Relaxed structures: GeCSi2O8

In GeCSi2O8, every Ge atom was replaced by Ti or Sn. Each began in the structure of GeCSi2O8, and the atoms and the lattice relaxed within its symmetry.

SnCSi2O8 (P3), held on the lattice of GeCSi2O8, relaxed in PBE (VASP):
{"group": "P3", "cell": {"a": 4.811, "c": 8.429}, "sites": [["C", "1a", 0, 0, 0.9266], ["O", "1a", 0, 0, 0.7655], ["O", "1c", "2/3", "1/3", 0.259], ["O", "3d", 0.0481, 0.2939, 0.9829], ["O", "3d", 0.3344, 0.2986, 0.5145], ["Si", "1a", 0, 0, 0.5762], ["Si", "1c", "2/3", "1/3", 0.4472], ["Sn", "1c", "2/3", "1/3", 0.0334]]}
